Relaxed structures: Fe2CoAu

Films of Fe2CoAu with (110) faces were cut to different thicknesses. Each has the bulk's composition, and bare surfaces. Indices refer to the conventional cell of the ordered crystal (Pmmm). The in-plane lattice was held at the bulk's, and all atoms relaxed.

The (110) surface of Fe2CoAu (Pmmm), 4.3 Å film, spin-polarized, relaxed in PBEsol (VASP):
8
Lattice="5.3946 0 0 0 4.3929 0 0 0 15.1281" pbc="T T F"
Au 0 0.611 6.241
Co 2.697 0.573 6.503
Fe 1.462 2.812 6.723
Fe 3.932 2.812 6.723
Fe 1.462 1.044 8.405
Fe 3.932 1.044 8.405
Co 2.697 3.282 8.625
Au 0 3.244 8.887

The (110) surface of Fe2CoAu (Pmmm), 6.4 Å film, spin-polarized, relaxed in PBEsol (VASP):
12
Lattice="5.3946 0 0 0 4.3929 0 0 0 17.2563" pbc="T T F"
Au 0 0.698 6.412
Fe 1.536 2.855 6.539
Fe 3.859 2.855 6.539
Co 2.697 0.655 6.623
Fe 1.506 1.106 8.628
Fe 3.889 1.106 8.628
Au 0 3.302 8.628
Co 2.697 3.302 8.628
Co 2.697 1.557 10.633
Fe 1.536 3.75 10.717
Fe 3.859 3.75 10.717
Au 0 1.514 10.844

The (110) surface of Fe2CoAu (Pmmm), 8.5 Å film, spin-polarized, relaxed in PBEsol (VASP):
16
Lattice="5.3946 0 0 0 4.3929 0 0 0 19.3844" pbc="T T F"
Au 0 0.874 6.303
Co 2.697 0.809 6.524
Fe 1.486 3.056 6.663
Fe 3.909 3.056 6.663
Fe 1.493 1.418 8.444
Fe 3.901 1.418 8.444
Au 0 3.621 8.759
Co 2.697 3.606 8.758
Au 0 1.341 10.625
Co 2.697 1.355 10.626
Fe 1.493 3.543 10.94
Fe 3.901 3.543 10.94
Fe 1.486 1.905 12.721
Fe 3.909 1.905 12.721
Co 2.697 4.152 12.861
Au 0 4.087 13.081
